Relaxed structures: ZrSeTe

A uniaxial stress strained ZrSeTe along [010]. Positive strain is tensile. Indices refer to the conventional cell of the ordered crystal (C2/m). On the hexagonal axes of the simpler crystal in which Se and Te aren't told apart, [010] is of the type <11-20>. The atoms and the rest of the lattice relaxed, so that the only stress is the imposed one.

ZrSeTe (C2/m), -1.6% uniaxial strain along [010], relaxed in r2SCAN+D3(BJ) (VASP):
{"group": "C2/m", "cell": {"a": 14.56, "b": 3.829, "c": 6.747, "beta": 115.98}, "sites": [["Se", "4i", 0.1323, 0.5, 0.3032], ["Te", "4i", 0.1113, 0, 0.7901], ["Zr", "4i", 0.2496, 0, 0.2588]]}

ZrSeTe (C2/m), -1.6% uniaxial strain along [010], relaxed in rev-vdW-DF2 (VASP):
{"group": "C2/m", "cell": {"a": 14.502, "b": 3.786, "c": 6.691, "beta": 116.2}, "sites": [["Se", "4i", 0.1283, 0.5, 0.2984], ["Te", "4i", 0.1081, 0, 0.7858], ["Zr", "4i", 0.2495, 0, 0.2594]]}

ZrSeTe (C2/m), -0.8% uniaxial strain along [010], relaxed in r2SCAN+D3(BJ) (VASP):
{"group": "C2/m", "cell": {"a": 14.518, "b": 3.86, "c": 6.738, "beta": 115.83}, "sites": [["Se", "4i", 0.1327, 0.5, 0.3034], ["Te", "4i", 0.1115, 0, 0.7904], ["Zr", "4i", 0.2496, 0, 0.2588]]}

ZrSeTe (C2/m), -0.8% uniaxial strain along [010], relaxed in rev-vdW-DF2 (VASP):
{"group": "C2/m", "cell": {"a": 14.456, "b": 3.817, "c": 6.681, "beta": 116.06}, "sites": [["Se", "4i", 0.1287, 0, 0.2986], ["Te", "4i", 0.1082, 0.5, 0.7859], ["Zr", "4i", 0.2495, 0.5, 0.2593]]}

ZrSeTe (C2/m), +0.8% uniaxial strain along [010], relaxed in r2SCAN+D3(BJ) (VASP):
{"group": "C2/m", "cell": {"a": 14.438, "b": 3.922, "c": 6.719, "beta": 115.55}, "sites": [["Se", "4i", 0.1334, 0.5, 0.3036], ["Te", "4i", 0.1118, 0, 0.791], ["Zr", "4i", 0.2497, 0, 0.259]]}

ZrSeTe (C2/m), +0.8% uniaxial strain along [010], relaxed in rev-vdW-DF2 (VASP):
{"group": "C2/m", "cell": {"a": 14.381, "b": 3.879, "c": 6.661, "beta": 115.76}, "sites": [["Se", "4i", 0.1295, 0, 0.2989], ["Te", "4i", 0.1087, 0.5, 0.7864], ["Zr", "4i", 0.2495, 0.5, 0.2592]]}

ZrSeTe (C2/m), +1.6% uniaxial strain along [010], relaxed in r2SCAN+D3(BJ) (VASP):
{"group": "P-1", "cell": {"a": 3.954, "b": 6.708, "c": 7.464, "alpha": 114.43, "beta": 105.35, "gamma": 90.01}, "sites": [["Se", "2i", 0.1338, 0.3037, 0.7675], ["Te", "2i", 0.3883, 0.2087, 0.2762], ["Zr", "2i", 0.2506, 0.741, 0.0006]]}

ZrSeTe (C2/m), +1.6% uniaxial strain along [010], relaxed in rev-vdW-DF2 (VASP):
{"group": "C2/m", "cell": {"a": 14.336, "b": 3.91, "c": 6.65, "beta": 115.61}, "sites": [["Se", "4i", 0.1298, 0, 0.299], ["Te", "4i", 0.1088, 0.5, 0.7867], ["Zr", "4i", 0.2494, 0.5, 0.2592]]}

ZrSeTe (C2/m), +1.6% uniaxial strain along [010], other dimensions held, relaxed in r2SCAN+D3(BJ) (VASP):
{"group": "C2/m", "cell": {"a": 14.472, "b": 3.954, "c": 6.734, "beta": 115.76}, "sites": [["Se", "4i", 0.1341, 0, 0.3029], ["Te", "4i", 0.1125, 0.5, 0.7904], ["Zr", "4i", 0.2497, 0.5, 0.2591]]}

ZrSeTe (C2/m), +1.6% uniaxial strain along [010], other dimensions held, relaxed in rev-vdW-DF2 (VASP):
{"group": "P-1", "cell": {"a": 3.91, "b": 6.671, "c": 7.47, "alpha": 114.95, "beta": 105.17, "gamma": 90.01}, "sites": [["Se", "2i", 0.1303, 0.2983, 0.7605], ["Te", "2i", 0.3905, 0.2141, 0.2811], ["Zr", "2i", 0.2505, 0.7407, 0.0011]]}
